Relaxed structures from a DFT study of Ba on Mg's site in MgO (Fm-3m); neutral

They can include metastable forms, forms that only their symmetry keeps from distorting, and reference structures, such as a clean host or a free molecule. Many lattices were held, and may come from another functional.

A supercell with the defect (1 Ba, 31 Mg and 32 O atoms), relaxed in r2SCAN:
64
Lattice="0 8.3859 0 -8.3859 0 0 0 0 8.3859" pbc="T T T"
Mg -6.235 2.148 0
O -4.192 2.136 0
Mg -2.149 2.148 0
O -8.385 2.334 0
Mg -8.385 4.192 0
O -6.248 4.192 0
Mg -4.192 4.192 0
O -2.135 4.192 0
O -8.385 6.049 0
Mg -6.235 6.235 0
O -4.192 6.248 0
Mg -2.148 6.235 0
Ba -8.385 8.384 0
O -6.049 8.385 0
Mg -4.192 8.385 0
O -2.334 8.385 0
Mg -8.385 2.148 2.15
O -6.294 2.089 2.091
Mg -4.192 2.099 2.1
O -2.089 2.089 2.091
O -8.385 4.191 2.137
Mg -6.285 4.192 2.1
O -4.192 4.192 2.107
Mg -2.099 4.192 2.1
Mg -8.385 6.235 2.15
O -6.294 6.294 2.091
Mg -4.192 6.285 2.1
O -2.089 6.294 2.091
Mg -6.235 8.385 2.15
O -4.192 8.385 2.137
Mg -2.149 8.385 2.15
O -8.385 8.384 2.335
O -8.385 2.136 4.193
Mg -6.285 2.099 4.193
O -4.192 2.106 4.193
Mg -2.099 2.099 4.193
Mg -8.385 4.192 4.193
O -6.277 4.192 4.193
Mg -4.192 4.192 4.193
O -2.106 4.192 4.193
O -8.385 6.248 4.193
Mg -6.285 6.285 4.193
O -4.192 6.277 4.193
Mg -2.099 6.285 4.193
Mg -8.385 8.385 4.193
O -6.248 8.385 4.193
Mg -4.192 8.385 4.193
O -2.136 8.385 4.193
O -8.385 8.385 6.051
Mg -8.385 2.148 6.236
O -8.385 4.191 6.249
Mg -8.385 6.235 6.237
Mg -6.235 8.385 6.236
O -4.192 8.385 6.249
Mg -2.149 8.385 6.236
O -6.294 2.089 6.295
Mg -4.192 2.099 6.286
O -2.089 2.089 6.295
Mg -6.285 4.192 6.286
O -4.192 4.192 6.278
Mg -2.099 4.192 6.286
O -6.294 6.294 6.295
Mg -4.192 6.285 6.286
O -2.089 6.294 6.295

A supercell with the defect (1 Ba, 107 Mg and 108 O atoms), relaxed in r2SCAN:
216
Lattice="0 12.5789 0 -12.5789 0 0 0 0 12.5789" pbc="T T T"
O -10.208 0 0
Mg -8.294 0 0
O -6.289 0 0
Mg -4.284 0 0
O -2.371 -0.001 0
Ba 0 -0.001 0
O -8.349 2.13 0
Mg -6.289 2.123 0
O -4.229 2.13 0
Mg -10.42 2.159 0
Mg -2.159 2.158 0
O 0 2.37 0
O -10.448 4.229 0
Mg -8.367 4.211 0
O -6.289 4.209 0
Mg -4.211 4.211 0
O -2.13 4.229 0
Mg 0 4.284 0
Mg -10.455 6.289 0
O -8.369 6.289 0
Mg -6.289 6.289 0
O -4.209 6.289 0
Mg -2.123 6.289 0
O 0 6.289 0
O -10.448 8.349 0
O -2.13 8.349 0
Mg 0 8.294 0
Mg -8.367 8.367 0
O -6.289 8.369 0
Mg -4.211 8.367 0
O 0 10.208 0
Mg -10.42 10.419 0
O -8.35 10.448 0
O -4.229 10.448 0
Mg -2.159 10.419 0
Mg -6.289 10.455 0
O -8.349 0 2.13
Mg -6.289 0 2.124
O -4.229 0 2.13
O -10.483 2.095 2.096
Mg -8.371 2.102 2.102
O -6.289 2.103 2.104
Mg -4.207 2.102 2.103
O -2.095 2.095 2.096
Mg -10.476 4.208 2.103
O -8.381 4.197 2.104
Mg -6.289 4.199 2.104
O -4.197 4.197 2.104
Mg -2.102 4.207 2.103
O 0 4.229 2.13
O -10.475 6.289 2.104
Mg -8.379 6.289 2.103
O -6.289 6.289 2.103
Mg -4.199 6.289 2.104
O -2.103 6.289 2.104
Mg 0 6.289 2.124
O 0 8.349 2.13
Mg -10.476 8.371 2.102
O -8.381 8.382 2.103
Mg -6.289 8.38 2.103
O -4.197 8.381 2.103
Mg -2.102 8.371 2.102
O -10.483 10.483 2.095
Mg -8.371 10.476 2.102
O -6.289 10.475 2.103
Mg -4.207 10.476 2.102
O -2.095 10.483 2.095
Mg -10.42 0 2.159
Mg -2.159 0 2.159
Mg 0 2.159 2.159
Mg 0 10.419 2.159
O 0 0 2.371
O -10.448 0 4.229
Mg -8.367 0 4.212
O -6.289 0 4.21
Mg -4.211 0 4.212
O -2.13 0 4.229
Mg -10.476 2.102 4.208
O -8.381 2.103 4.197
Mg -6.289 2.103 4.199
O -4.197 2.103 4.197
Mg -2.102 2.102 4.208
O 0 2.13 4.229
O -10.475 4.197 4.197
Mg -8.382 4.196 4.196
O -6.289 4.196 4.197
Mg -4.196 4.196 4.197
O -2.103 4.197 4.197
Mg 0 4.212 4.212
Mg -10.475 6.289 4.199
O -8.382 6.289 4.197
Mg -6.289 6.289 4.197
O -4.196 6.289 4.197
Mg -2.103 6.289 4.199
O 0 6.289 4.21
O -10.475 8.382 4.197
Mg -8.382 8.382 4.196
O -6.289 8.382 4.197
Mg -4.196 8.382 4.196
O -2.103 8.381 4.197
Mg 0 8.367 4.212
O 0 10.448 4.229
Mg -10.476 10.476 4.208
O -8.381 10.475 4.197
Mg -6.289 10.475 4.199
O -4.197 10.475 4.197
Mg -2.102 10.476 4.208
Mg 0 0 4.284
Mg -10.455 0 6.289
O -8.369 0 6.289
Mg -6.289 0 6.289
O -4.209 0 6.289
Mg -2.123 0 6.289
O 0 0 6.289
O -10.475 2.103 6.29
Mg -8.379 2.103 6.29
O -6.289 2.103 6.29
Mg -4.199 2.103 6.29
O -2.103 2.103 6.29
Mg 0.001 2.123 6.29
Mg -10.475 4.199 6.29
O -8.382 4.196 6.29
Mg -6.289 4.197 6.29
O -4.196 4.196 6.29
Mg -2.103 4.199 6.29
O 0.001 4.209 6.29
O -10.475 6.289 6.289
Mg -8.381 6.289 6.289
O -6.289 6.289 6.289
Mg -4.197 6.289 6.289
O -2.103 6.289 6.289
Mg 0 6.289 6.289
Mg -10.475 8.38 6.289
O -8.382 8.382 6.289
Mg -6.289 8.381 6.289
O -4.196 8.382 6.289
Mg -2.103 8.379 6.289
O 0 8.369 6.289
O -10.475 10.475 6.289
Mg -8.38 10.475 6.289
O -6.289 10.476 6.289
Mg -4.199 10.475 6.289
O -2.103 10.475 6.289
Mg 0 10.455 6.289
O -10.448 0 8.35
O -2.13 -0.001 8.35
Mg 0 -0.001 8.295
O 0 2.13 8.35
O 0 10.448 8.35
Mg -8.367 0 8.367
O -6.289 -0.001 8.369
Mg -4.211 -0.001 8.367
Mg -10.476 2.102 8.371
O -8.381 2.103 8.382
Mg -6.289 2.103 8.38
O -4.197 2.103 8.382
Mg -2.102 2.102 8.371
O -10.475 4.197 8.382
Mg -8.382 4.196 8.383
O -6.289 4.196 8.382
Mg -4.196 4.196 8.383
O -2.103 4.196 8.382
Mg 0 4.211 8.367
Mg -10.475 6.289 8.38
O -8.382 6.289 8.382
Mg -6.289 6.289 8.382
O -4.196 6.289 8.382
Mg -2.103 6.289 8.38
O 0 6.289 8.369
O -10.475 8.381 8.382
Mg -8.382 8.382 8.382
O -6.289 8.382 8.382
Mg -4.196 8.382 8.382
O -2.103 8.381 8.382
Mg 0 8.366 8.367
Mg -10.476 10.476 8.371
O -8.382 10.475 8.382
Mg -6.289 10.475 8.38
O -4.197 10.475 8.382
Mg -2.102 10.476 8.371
O 0 0 10.208
Mg -10.42 0 10.42
O -8.349 0 10.449
O -4.229 -0.001 10.449
Mg -2.159 0 10.42
Mg 0 2.159 10.42
O 0 4.229 10.449
O 0 8.349 10.448
Mg 0 10.419 10.42
Mg -6.289 -0.001 10.455
O -10.483 2.095 10.484
Mg -8.371 2.102 10.477
O -6.289 2.103 10.476
Mg -4.207 2.102 10.476
O -2.095 2.095 10.483
Mg -10.476 4.207 10.477
O -8.381 4.197 10.476
Mg -6.289 4.198 10.476
O -4.197 4.196 10.476
Mg -2.102 4.207 10.477
O -10.475 6.289 10.475
Mg -8.379 6.289 10.475
O -6.289 6.289 10.476
Mg -4.199 6.289 10.475
O -2.103 6.289 10.475
Mg 0 6.289 10.455
Mg -10.476 8.371 10.476
O -8.382 8.381 10.475
Mg -6.289 8.379 10.475
O -4.197 8.381 10.475
Mg -2.102 8.371 10.476
O -10.483 10.483 10.483
Mg -8.371 10.476 10.476
O -6.289 10.475 10.475
Mg -4.207 10.476 10.476
O -2.095 10.483 10.483

A supercell with the defect (1 Ba, 31 Mg and 32 O atoms), relaxed in HSE06 with r2SCAN's correction to the forces for the k-mesh:
64
Lattice="0 8.3936 0 -8.3936 0 0 0 0 8.3936" pbc="T T T"
O -4.196 2.139 0
Mg -6.239 2.152 0
Mg -2.152 2.152 0
O -8.392 2.332 0
Mg -8.392 4.195 0
O -6.252 4.196 0
Mg -4.195 4.195 0
O -2.139 4.195 0
O -8.393 6.058 0
Mg -6.24 6.239 0
Mg -2.152 6.239 0
O -4.196 6.252 0
Ba -8.392 8.392 0
O -6.058 8.392 0
Mg -4.195 8.392 0
O -2.332 8.392 0
O -6.299 2.092 2.093
Mg -4.196 2.101 2.102
O -2.092 2.092 2.093
O -8.392 4.195 2.14
Mg -6.29 4.195 2.102
O -4.196 4.195 2.11
Mg -2.101 4.195 2.102
O -6.299 6.299 2.093
Mg -4.196 6.29 2.102
O -2.092 6.299 2.093
O -4.196 8.392 2.14
Mg -8.392 2.152 2.153
Mg -8.392 6.239 2.153
Mg -6.24 8.392 2.153
Mg -2.152 8.392 2.153
O -8.393 8.392 2.334
O -8.392 2.139 4.197
Mg -6.29 2.101 4.197
O -4.196 2.108 4.197
Mg -2.101 2.101 4.197
Mg -8.392 4.195 4.197
O -6.283 4.196 4.197
Mg -4.195 4.195 4.197
O -2.108 4.195 4.197
O -8.392 6.252 4.197
Mg -6.29 6.29 4.197
O -4.196 6.283 4.197
Mg -2.101 6.29 4.197
Mg -8.392 8.392 4.197
O -6.252 8.392 4.197
Mg -4.196 8.392 4.197
O -2.139 8.392 4.197
O -8.392 8.392 6.06
Mg -8.392 2.152 6.241
Mg -8.392 6.239 6.241
Mg -6.24 8.392 6.241
Mg -2.152 8.392 6.241
O -6.299 2.092 6.301
Mg -4.196 2.101 6.291
O -2.092 2.092 6.301
O -8.392 4.195 6.253
Mg -6.29 4.195 6.291
O -4.196 4.196 6.284
Mg -2.101 4.195 6.291
O -6.299 6.299 6.301
Mg -4.196 6.29 6.291
O -2.092 6.299 6.301
O -4.196 8.392 6.253

A supercell with the defect (1 Ba, 31 Mg and 32 O atoms), relaxed in PBEsol with r2SCAN's correction to the forces for the k-mesh:
64
Lattice="0 8.4158 0 -8.4158 0 0 0 0 8.4158" pbc="T T T"
O -4.207 2.142 0
Mg -6.259 2.155 0
Mg -2.155 2.155 0
O -8.415 2.335 0
Mg -8.415 4.207 0
O -6.271 4.207 0
Mg -4.207 4.207 0
O -2.142 4.207 0
O -8.415 6.078 0
Mg -6.259 6.258 0
O -4.207 6.271 0
Mg -2.155 6.258 0
Ba -8.414 8.415 0
O -6.078 8.414 0
Mg -4.206 8.414 0
O -2.335 8.415 0
O -6.316 2.097 2.098
Mg -4.207 2.106 2.108
O -2.097 2.097 2.098
O -8.414 4.207 2.144
Mg -6.307 4.207 2.107
O -4.207 4.207 2.114
Mg -2.106 4.207 2.107
O -6.316 6.316 2.099
Mg -4.207 6.307 2.107
O -2.097 6.316 2.098
O -4.207 8.414 2.144
Mg -8.415 2.155 2.156
Mg -8.415 6.258 2.156
Mg -6.259 8.414 2.156
Mg -2.155 8.414 2.156
O -8.415 8.415 2.336
O -8.414 2.142 4.208
Mg -6.307 2.106 4.208
O -4.207 2.113 4.208
Mg -2.106 2.106 4.208
Mg -8.414 4.207 4.208
O -6.3 4.207 4.208
Mg -4.207 4.207 4.208
O -2.113 4.207 4.208
O -8.414 6.271 4.208
Mg -6.307 6.307 4.208
O -4.207 6.3 4.208
Mg -2.106 6.307 4.208
Mg -8.415 8.414 4.208
O -6.271 8.414 4.208
Mg -4.207 8.414 4.208
O -2.142 8.414 4.208
O -8.415 8.414 6.079
O -6.316 2.097 6.318
Mg -4.207 2.106 6.308
O -2.097 2.097 6.317
Mg -8.415 2.155 6.26
O -8.414 4.207 6.272
Mg -6.307 4.207 6.308
O -4.207 4.207 6.301
Mg -2.106 4.207 6.308
Mg -8.415 6.258 6.26
O -6.316 6.316 6.317
Mg -4.207 6.307 6.308
O -2.097 6.316 6.317
Mg -6.259 8.414 6.26
O -4.207 8.414 6.272
Mg -2.155 8.414 6.26
